Relaxed structures: CuAlSTe

The Al and Cu atoms of CuAlSTe were arranged in different patterns on the sites that they share. All patterns used one cell of 16 atoms with 8 of these sites, and the atoms and the lattice relaxed.

CuAlSTe (C2), relaxed in r2SCAN (VASP):
{"group": "C2", "cell": {"a": 8.039, "b": 11.187, "c": 5.677, "beta": 134.92}, "sites": [["Al", "2a", 0, 0.1397, 0], ["Al", "2b", 0, 0.3601, 0.5], ["Cu", "2a", 0, 0.6488, 0], ["Cu", "2b", 0, 0.8514, 0.5], ["S", "4c", 0.2355, 0.25, 0.9856], ["Te", "4c", 0.2499, 0.5, 0.4879]]}

CuAlSTe (started in C2), relaxed in PBEsol (GPAW) (doubtful: it relaxed to a cell whose proportions differ from the given one's by over 8%):
{"group": "I2_12_12_1", "cell": {"a": 5.629, "b": 5.653, "c": 11.177}, "sites": [["Al", "4c", 0, 0.25, 0.6394], ["Cu", "4c", 0, 0.25, 0.1493], ["S", "4a", 0.242, 0.5, 0.75], ["Te", "4b", 0.25, 0.0168, 0]]}

CuAlSTe (C2), relaxed in HSE06 (VASP):
{"group": "C2", "cell": {"a": 8.097, "b": 11.175, "c": 5.694, "beta": 134.67}, "sites": [["Al", "2a", 0, 0.1394, 0], ["Al", "2b", 0, 0.3607, 0.5], ["Cu", "2a", 0, 0.6477, 0], ["Cu", "2b", 0, 0.8521, 0.5], ["S", "4c", 0.2296, 0.25, 0.9795], ["Te", "4c", 0.2499, 0, 0.509]]}

CuAlSTe (Pmm2), relaxed in r2SCAN (VASP):
{"group": "Pmm2", "cell": {"a": 3.907, "b": 4.048, "c": 5.686}, "sites": [["Al", "1d", 0.5, 0.5, 0.2038], ["Cu", "1a", 0, 0, 0.7836], ["S", "1b", 0, 0.5, 0.9811], ["Te", "1c", 0.5, 0, 0.4886]]}

CuAlSTe (Pmm2), relaxed in PBEsol (GPAW) (doubtful: it relaxed to a cell whose proportions differ from the given one's by over 8%):
{"group": "Pmm2", "cell": {"a": 3.905, "b": 4.026, "c": 5.641}, "sites": [["Al", "1d", 0.5, 0.5, 0.2035], ["Cu", "1a", 0, 0, 0.7837], ["S", "1b", 0, 0.5, 0.9771], ["Te", "1c", 0.5, 0, 0.4928]]}

CuAlSTe (Pmm2), relaxed in HSE06 (VASP):
{"group": "Pmm2", "cell": {"a": 3.889, "b": 4.065, "c": 5.737}, "sites": [["Al", "1d", 0.5, 0.5, 0.2056], ["Cu", "1a", 0, 0, 0.7835], ["S", "1b", 0, 0.5, 0.9838], ["Te", "1c", 0.5, 0, 0.4843]]}

CuAlSTe (P1), relaxed in PBEsol (GPAW) (doubtful: it relaxed to a cell whose proportions differ from the given one's by over 8%):
16
Lattice="-2.811 2.804 5.6029 2.8067 -2.7904 5.594 5.6661 5.6925 0.0047" pbc="T T T"
Te 1.36 2.933 2.802
Te 4.183 5.711 2.79
Al 2.703 -1.365 4.32
Al 0.013 1.328 4.424
Cu 5.68 1.484 4.576
Al 2.943 4.236 4.553
S 1.398 0.004 5.684
S -1.374 2.841 5.674
S 4.254 2.851 5.705
S 1.463 5.619 5.716
Cu 2.736 1.522 6.701
Cu 5.566 4.36 6.776
Al 0.107 4.208 6.927
Cu 2.893 7.077 6.919
Te 1.555 2.837 8.531
Te 4.194 5.598 8.483

CuAlSTe (Ama2), relaxed in PBEsol (GPAW) (doubtful: it relaxed to a cell whose proportions differ from the given one's by over 8%):
{"group": "Ama2", "cell": {"a": 7.979, "b": 7.974, "c": 11.189}, "sites": [["Al", "4a", 0, 0, 0.7759], ["Al", "4b", 0.25, 0.2727, 0.4917], ["Cu", "4a", 0, 0, 0.2759], ["Cu", "4b", 0.25, 0.2239, 0.9793], ["S", "8c", 0.0044, 0.2519, 0.3795], ["Te", "4b", 0.25, 0.0068, 0.1414], ["Te", "4b", 0.25, 0.4884, 0.1196]]}
